Relaxed structures: Cu2HgSiTe4

In Cu2HgSiTe4, one Te atom in 16 was replaced by Se, Br or Sb. All runs used one cell of 32 atoms, in which the atoms and the lattice relaxed.

Se substituting for Te in Cu2HgSiTe4 (I-42m), 1 in 16, relaxed in r2SCAN:
32
Lattice="6.1313 -6.1313 0.0129 6.1358 6.1358 0 -6.1211 -0.0147 11.7571" pbc="T T T"
Si 3.087 3.048 0.021
Hg 6.119 0.017 0.068
Te 4.416 -1.641 1.632
Te 1.656 1.644 1.604
Te 7.776 1.72 1.632
Te 4.492 4.48 1.604
Cu 6.122 -3.049 2.925
Cu 9.185 0.014 2.925
Cu 2.957 -0.05 3.059
Cu 6.186 3.178 3.059
Te 4.757 -4.757 4.267
Te 7.545 -1.409 4.291
Te 4.733 1.402 4.273
Se 1.383 -1.383 4.37
Si 0.074 -0.074 5.793
Hg 3.077 -3.077 5.854
Si 6.132 0.003 5.87
Hg 3.074 3.061 5.883
Te -1.357 -1.422 7.43
Te 1.422 1.357 7.43
Te 1.414 -4.725 7.457
Te 4.725 -1.414 7.457
Cu 0.021 -3.068 8.837
Cu -3.039 -0.011 8.774
Cu 3.068 -0.021 8.837
Cu 0.011 3.039 8.774
Te 1.684 4.451 10.125
Te 1.669 -1.669 10.225
Te -1.639 1.639 10.161
Te 4.485 1.65 10.173
Hg 0.028 6.108 11.735
Si -3.061 -3.075 11.762

Se substituting for Te in Cu2HgSiTe4 (I-42m), 1 in 16, relaxed in PBEsol:
32
Lattice="6.0794 -6.0794 0.0119 6.0843 6.0843 0 -6.0704 -0.0139 11.6581" pbc="T T T"
Si 3.065 3.02 0.023
Hg 6.068 0.017 0.068
Te 4.385 -1.613 1.633
Te 1.629 1.622 1.607
Te 7.697 1.699 1.633
Te 4.463 4.456 1.607
Cu 6.066 -3.019 2.902
Cu 9.104 0.018 2.902
Cu 2.927 -0.049 3.034
Cu 6.133 3.157 3.034
Te 4.704 -4.704 4.22
Te 7.491 -1.407 4.244
Te 4.687 1.397 4.217
Se 1.385 -1.385 4.31
Si 0.072 -0.072 5.746
Hg 3.033 -3.033 5.786
Si 6.081 0.003 5.825
Hg 3.053 3.032 5.829
Te 1.416 -4.673 7.406
Te -1.354 -1.421 7.383
Te 4.673 -1.416 7.406
Te 1.421 1.354 7.383
Cu -3.013 -0.011 8.699
Cu 0.011 3.013 8.699
Cu 0.024 -3.043 8.764
Cu 3.043 -0.024 8.764
Te 1.662 4.422 10.024
Te 1.645 -1.645 10.128
Te -1.614 1.614 10.06
Te 4.46 1.625 10.072
Hg 0.03 6.054 11.636
Si -3.033 -3.051 11.662

Br substituting for Te in Cu2HgSiTe4 (I-42m), 1 in 16, relaxed in r2SCAN:
32
Lattice="6.2309 -6.2309 -0.0239 6.2715 6.2715 0 -6.2743 0.0028 11.707" pbc="T T T"
Te 1.677 1.72 1.537
Te 4.551 4.594 1.537
Te 4.562 -1.724 1.566
Te 7.995 1.71 1.566
Cu 3.425 0.251 2.596
Cu 6.021 2.847 2.596
Cu 6.272 -3.099 2.924
Cu 9.37 0 2.924
Te 4.867 -4.867 4.159
Te 7.648 -1.376 4.241
Te 4.776 1.496 4.315
Br 1.309 -1.309 4.596
Si 6.232 0.04 5.831
Si -0.035 0.035 5.888
Hg 3.071 3.2 5.909
Hg 3.457 -3.457 6.203
Te 1.319 -4.804 7.433
Te -1.463 -1.387 7.445
Te 4.804 -1.319 7.433
Te 1.387 1.463 7.445
Cu -0.05 -3.078 8.792
Cu -3.172 0.033 8.775
Cu 3.078 0.05 8.792
Cu -0.033 3.172 8.775
Te 1.661 -1.661 10.098
Te -1.718 1.718 10.099
Te 4.519 1.753 10.088
Te 1.687 4.585 10.092
Hg 6.229 0.043 11.637
Si 3.094 -3.094 11.656
Hg -0.034 0.034 11.693
Si 3.101 3.17 11.677

Br substituting for Te in Cu2HgSiTe4 (I-42m), 1 in 16, relaxed in PBEsol:
32
Lattice="6.1627 -6.1627 -0.0111 6.1922 6.1922 0 -6.1885 -0.0037 11.5706" pbc="T T T"
Hg 6.164 0.029 0.027
Si 3.121 3.071 0.001
Te 4.474 -1.657 1.589
Te 1.624 1.68 1.55
Te 7.85 1.719 1.589
Te 4.513 4.568 1.55
Cu 3.166 0.119 2.771
Cu 6.073 3.026 2.771
Cu 6.178 -3.033 2.871
Cu 9.225 0.014 2.871
Te 4.814 -4.814 4.066
Te 7.578 -1.386 4.195
Te 4.725 1.467 4.22
Br 1.342 -1.342 4.35
Si -0.009 0.009 5.767
Si 6.158 0.034 5.772
Hg 3.063 3.129 5.81
Hg 3.448 -3.448 6.107
Te -1.424 -1.405 7.347
Te 1.405 1.424 7.347
Te 1.332 -4.739 7.371
Te 4.739 -1.332 7.371
Cu -3.108 0.021 8.647
Cu -0.021 3.108 8.647
Cu -0.025 -3.042 8.707
Cu 3.042 0.025 8.707
Te 1.674 4.518 9.933
Te 1.648 -1.648 10.018
Te -1.662 1.662 9.965
Te 4.492 1.7 9.961
Hg 6.179 0.013 11.503
Si 3.076 3.117 11.55

Sb substituting for Te in Cu2HgSiTe4 (I-42m), 1 in 16, relaxed in r2SCAN:
32
Lattice="6.1505 -6.1505 0.0084 6.1127 6.1127 0 -6.1235 0.0108 11.9012" pbc="T T T"
Si 3.082 -3.082 0.006
Hg 0.001 -0.001 0.024
Te 4.509 -1.69 1.613
Te 7.802 1.603 1.613
Te 1.664 1.658 1.625
Te 4.455 4.448 1.625
Cu 6.131 -3.118 3.018
Cu 3.11 0 2.956
Cu 9.23 -0.019 3.018
Cu 6.112 3.003 2.956
Sb 1.395 -1.395 4.216
Te 4.723 -4.723 4.433
Te 7.536 -1.423 4.357
Te 4.709 1.404 4.402
Hg 2.924 -2.924 5.835
Si 0.035 -0.035 5.922
Si 6.142 -0.029 5.991
Hg 3.02 3.092 6
Te 1.46 -4.738 7.564
Te 4.738 -1.46 7.564
Te -1.384 -1.405 7.573
Te 1.405 1.384 7.573
Cu 0.018 -3.095 8.908
Cu -3.052 -0.005 8.935
Cu 3.095 -0.018 8.908
Cu 0.005 3.052 8.935
Te 1.68 -1.68 10.27
Te 4.485 1.627 10.31
Te -1.657 1.657 10.31
Te 1.654 4.458 10.318
Si 3.071 -3.071 11.902
Hg 0.022 -0.022 11.875

Sb substituting for Te in Cu2HgSiTe4 (I-42m), 1 in 16, relaxed in PBEsol:
32
Lattice="6.0953 -6.0953 0.0053 6.0552 6.0552 0 -6.0702 0.015 11.8155" pbc="T T T"
Si 3.052 -3.052 0.003
Hg -0.001 0.001 0.027
Te 4.482 -1.669 1.614
Te 1.641 1.63 1.631
Te 7.724 1.573 1.614
Te 4.425 4.414 1.631
Cu 3.093 0 2.923
Cu 6.055 2.962 2.923
Cu 6.078 -3.093 2.995
Cu 9.149 -0.022 2.995
Sb 1.395 -1.395 4.169
Te 7.475 -1.419 4.307
Te 4.668 -4.668 4.389
Te 4.651 1.404 4.356
Hg 2.908 -2.908 5.812
Si 0.039 -0.039 5.874
Si 6.083 -0.028 5.941
Hg 2.992 3.063 5.952
Te 1.452 -4.679 7.522
Te 4.679 -1.452 7.522
Te -1.385 -1.393 7.529
Te 1.393 1.385 7.529
Cu 0.01 -3.061 8.841
Cu 3.061 -0.01 8.841
Cu -3.029 0.002 8.871
Cu -0.002 3.029 8.871
Te 1.65 -1.65 10.175
Te -1.637 1.637 10.225
Te 4.451 1.605 10.221
Te 1.622 4.433 10.228
Si 3.037 -3.037 11.814
Hg 0.019 -0.019 11.788
